CuZnBi (Cmcm)

The starting structure is a calculated one from the Alexandria database (agm001027352).

Method
The geometry is from r2SCAN+D3(BJ) (our DFT code, 500 eV cutoff) under symmetry constraints. Values from rVV10 (our DFT code) and vdW-DF2 (VASP) follow a separate relaxation.

Computing times, on virtual CPUs of a shared AMD EPYC server
Method | k-points | One run
r2SCAN+D3(BJ) (our DFT code) | 11×9×11 | 84 s on 1 CPU
r2SCAN+D3(BJ) (GPAW) | 11×9×11 | not given
rVV10 (our DFT code) | 11×9×11 | 86 s on 1 CPU
vdW-DF2 (VASP) | 11×9×11 | not given
r2SCAN (VASP) | 11×9×11 | not given
HSE06+D3(BJ) (our DFT code) | 10×9×10 | 42 s on 16 CPUs
HSE03 (our DFT code) | 10×9×10 | 43 s on 16 CPUs
One run is the wall time to compute the 6-atom cell from scratch, at fixed geometry with those k-points, plus any analysis of its bands, orbitals and charges, which differs between methods.

vdW-DF2 is the second nonlocal van der Waals functional, made for molecules. The density of states is a broadened average over interpolated bands, and can be 20% or more from the value at the Fermi level itself.

Structure
The crystal is orthorhombic (Cmcm). Its primitive cell in POSCAR format:
CuZnBi
1.0
3.2044 0 0
0 0 3.8874
1.6022 -9.5558 0
Cu Zn Bi
2 2 2
Direct
0.045 0.75 0.91
0.955 0.25 0.09
0.4425 0.75 0.115
0.5575 0.25 0.885
0.6679 0.75 0.6642
0.3321 0.25 0.3358

Properties
Property | r2SCAN+D3(BJ) | rVV10 | vdW-DF2
Formation energy (eV/atom) | 0.041 | 0.031 | 0.051
Volume per atom (Å³) | 19.84 | 21.06 | 23.66
Bulk modulus (GPa) | n/a | 46 | n/a
Density of states at E_F (states/eV per atom) | 0.26 | 0.31 | 0.34
Shear modulus (GPa) | n/a | 18 | n/a
Highest phonon at Γ (cm⁻¹) | n/a | 208 | n/a

It has no band gap in r2SCAN+D3(BJ). It has none in HSE06+D3(BJ) or HSE03 either.

Stability
At 0 K, rVV10 finds no imaginary vibration at the zone centre. In r2SCAN+D3(BJ) it is unstable against its elements.